Relaxed structures: SnGeO4

In SnGeO4, one Ge atom in 4 was replaced by Si or Bi. All runs used one cell of 24 atoms, in which the atoms and the lattice relaxed.

Si substituting for Ge in SnGeO4 (Cmmm), 1 in 4, relaxed in PBEsol (GPAW):
{"group": "Immm", "cell": {"a": 6.416, "b": 6.528, "c": 12.115}, "sites": [["Ge", "2b", 0, 0.5, 0.5], ["Ge", "4j", 0, 0.5, 0.2471], ["O", "4e", 0.2086, 0, 0], ["O", "4f", 0.2159, 0, 0.5], ["O", "8l", 0, 0.316, 0.374], ["O", "8l", 0, 0.3203, 0.1182], ["O", "8m", 0.207, 0, 0.2503], ["Si", "2d", 0, 0.5, 0], ["Sn", "4i", 0, 0, 0.1245], ["Sn", "4i", 0, 0, 0.3766]]}
